Zr2TiPt3GeSi2 (Imm2)

This crystal was built from Ti3Pt3GeSi2 (Imm2; itself made from TiPtSi by substitution) by replacing 66.7% of the Ti by Zr in an ordered pattern.

Structure relaxed by HSE06 in our DFT code. Also run on that structure: GLLB-SC (GPAW). Relaxed separately: r2SCAN (our DFT code) and the machine-learned potential PET-OMat-S.

Computing times, on virtual CPUs of a shared AMD EPYC server
Method | k-points | One run
HSE06 (our DFT code) | 4×4×4 | 75 s on 2 CPUs
r2SCAN (our DFT code) | 6×6×6 | 94 s on 1 CPU
GLLB-SC (GPAW) | 6×6×6 | not given
G0W0@r2SCAN (VASP) | 4×4×4 | not given
QSGW (VASP) | 2×2×2 | not given
PET-OMat-S | n/a | 1 s on 1 CPU
PBEsol+DMFT (w2dynamics) | 8×8×8 | not given
One run is the wall time to compute the 9-atom cell from scratch, at fixed geometry with those k-points, plus any analysis of its bands, orbitals and charges, which differs between methods. Semilocal runs correct the energies, forces and stresses of HSE06 (our DFT code) for a coarse k-mesh, and a single run's time leaves them out. DMFT's k-points and times are for primitive cells, which can have fewer atoms, and one run covers its bands and all the iterations of its loop.

Spin-orbit coupling is left out of the properties listed below, though the crystal holds Pt. The HSE06 k-mesh is coarse, which can put its gap about 0.05 eV off.

The crystal is orthorhombic (Imm2). Its primitive cell in POSCAR format:
Zr2TiPt3GeSi2
1.0
-4.261 0 0
0 0 -6.0367
2.1305 -6.4018 -3.0184
Si Zr Ti Ge Pt
2 2 1 1 3
Direct
0.165 0.8367 0.3301
0.835 0.1668 0.6699
0.8339 0.6673 0.6678
0.1661 0.3351 0.3322
0.5 0.9978 0
0.5 0.494 0
0.664 0.5976 0.328
0 0.229 0
0.336 0.9257 0.672

Property | Method and value
Band gap (eV) | HSE06 gives 1.72, r2SCAN gives 1.40, GLLB-SC gives 1.66
Formation energy (eV/atom) | HSE06 gives −1.168, r2SCAN gives −1.099, PET-OMat-S gives −0.987
Volume per atom (Å³) | HSE06 gives 18.30, r2SCAN gives 18.47, PET-OMat-S gives 18.70
Bulk modulus (GPa) | PET-OMat-S gives 153
Harmonic-mean hole mass (m_e) | r2SCAN gives 0.51, GLLB-SC gives 0.52
Shear modulus (GPa) | PET-OMat-S gives 68
Debye temperature from elasticity (K) | PET-OMat-S gives 338

In HSE06 the gap is indirect. QSGW tends to overestimate gaps. The self-consistent QSGW in the program VASP gives a band gap of 1.66 eV. Dynamical mean-field theory (PBEsol+DMFT in w2dynamics; U = 3.7 eV and J = 0.57 eV on Ti d) describes the paramagnet at 600 K. Such results depend on U and J, and a gap is typically 0.6 eV off. The paramagnet is an insulator, whose states are 21% Ti d just below the gap and 47% just above. It has a gap of about 1.2 eV and no large unscreened d moment.

At 0 K, HSE06 finds no imaginary vibration at the zone centre. Its HSE06 energy of mixing from Ti3Pt3GeSi2 and Zr3Pt3GeSi2 in the Imm2 structure is +9 meV/atom.